SrAg3 (Pnma)

This crystal was built from SrCu3 (R-3m) by replacing Cu by Ag, then relaxing it anew from a structure of space group Pnma.

How was it computed?
Our DFT code relaxed the cell in r2SCAN, with our DFT code's soft PAW datasets, plane waves to 500 eV, Gaussian smearing of 0.1 eV. A copy was also relaxed with the hybrid HSE06 (our DFT code), PBEsol (our DFT code) and the machine-learned potential MACE-MPA-0.

Computing times, on virtual CPUs of a shared AMD EPYC server
Method | k-points | One run
r2SCAN (our DFT code) | 4×4×5 | 91 s on 2 CPUs
r2SCAN (VASP) | 4×4×5 | not given
PBEsol (our DFT code) | 4×4×5 | 97 s on 1 CPU
r2SCAN+SOC (our DFT code) | 4×4×5 | 1.9 min on 6 CPUs
HSE06 (our DFT code) | 4×4×5 | 81 s on 12 CPUs
MACE-MPA-0 | n/a | under 1 s on 1 CPU
One run is the wall time to compute the 16-atom cell from scratch, at fixed geometry with those k-points, plus any analysis of its bands, orbitals and charges, which differs between methods.

A machine-learned potential finds that this structure, once disturbed, distorts and gains at least 16 meV per atom. HSE06 tends to make a metal's bands too wide and its moments too large, so a GGA is often nearer to measurement. The density of states is a broadened average over interpolated bands, and can be 20% or more from the value at the Fermi level itself.

Where are the atoms?
data_SrAg3
_symmetry_space_group_name_H-M 'Pnma'
_symmetry_Int_Tables_number 62
_cell_length_a 8.219
_cell_length_b 7.781
_cell_length_c 5.888
_cell_angle_alpha 90
_cell_angle_beta 90
_cell_angle_gamma 90
loop_
_atom_site_label
_atom_site_fract_x
_atom_site_fract_y
_atom_site_fract_z
Ag1 0.1232 0.25 0.6372
Ag2 0.1695 0.5603 0.413
Sr1 0.4667 0.25 0.3783

What does the calculation predict?
Method | Formation energy (eV/atom) | Volume per atom (Å³) | Density of states within 0.4 eV of E_F (states/eV per atom) | Highest phonon at Γ (cm⁻¹)
r2SCAN | −0.206 | 23.53 | 0.38 | n/a
HSE06 | −0.196 | 24.35 | 0.34 | n/a
PBEsol | −0.196 | 22.65 | 0.39 | 170
MACE-MPA-0 | −0.229 | 24.56 | n/a | 142

It has no band gap in r2SCAN. It has none in HSE06 either.

What is known of its stability?
At 0 K, PBEsol finds it unstable, with imaginary vibration at the zone centre (down to 30i cm⁻¹).